Crystal record: Cs2Pb2IBr5 (Cm)

Cs2Pb2IBr5 was modelled from CsPbI3 (Cmcm) by replacing 83.3% of the I by Br in an ordered pattern.

Structure relaxed by r2SCAN in the program VASP. Also run on that structure: the hybrid HSE06 (VASP).

Computing times, on virtual CPUs of a shared Intel Xeon server
Method | k-points | One run
r2SCAN (VASP) | 5×5×2 | 3.8 min on 4 CPUs
rSCAN (VASP) | 5×5×2 | 18 min on 1 CPU
HSE06 (VASP) | 3×3×1 | 4.4 min on 4 CPUs
One run is the wall time to compute the 10-atom cell from scratch, at fixed geometry with those k-points, plus any analysis of its bands, orbitals and charges, which differs between methods.

Spin-orbit coupling is left out of the properties listed below, though the crystal holds I and Pb. The formation energy's elemental references include the Br2 molecule and the I2 molecule.

Property | Method and value
Band gap (eV) | r2SCAN gives 3.04, HSE06 gives 3.45
Formation energy (eV/atom) | r2SCAN gives −1.560
Volume per atom (Å³) | r2SCAN gives 40.38
Bulk modulus (GPa) | r2SCAN gives 17

In r2SCAN the gap is nearly direct; the valence edge is mainly Br p and Pb s; the conduction edge is mainly Pb p.

At 0 K, PBEsol in the program VASP finds a vibration that is very soft or unstable, though PBEsol in the program GPAW finds no imaginary vibration at the zone centre. Its r2SCAN energy of mixing from CsPbI3 and CsPbBr3 in the Cmcm structure is +3 meV/atom.

The crystal is monoclinic (Cm). Its primitive cell in JSON:
{"lattice_angstrom": [[2.2859, -7.6459, -0.0292], [2.2859, 7.6459, 0.0292], [0.0, 0.0456, 11.5505]], "species": ["Br", "Br", "Br", "Br", "Br", "I", "Cs", "Cs", "Pb", "Pb"], "fractional": [[0.0583, 0.9417, 0.2532], [0.9419, 0.0581, 0.7505], [0.6338, 0.3662, 0.5444], [0.3717, 0.6283, 0.453], [0.3603, 0.6397, 0.0473], [0.6342, 0.3658, 0.9528], [0.7471, 0.2529, 0.2571], [0.2596, 0.7404, 0.7389], [0.9905, 0.0095, 0.0032], [0.0026, 0.9974, 0.4997]]}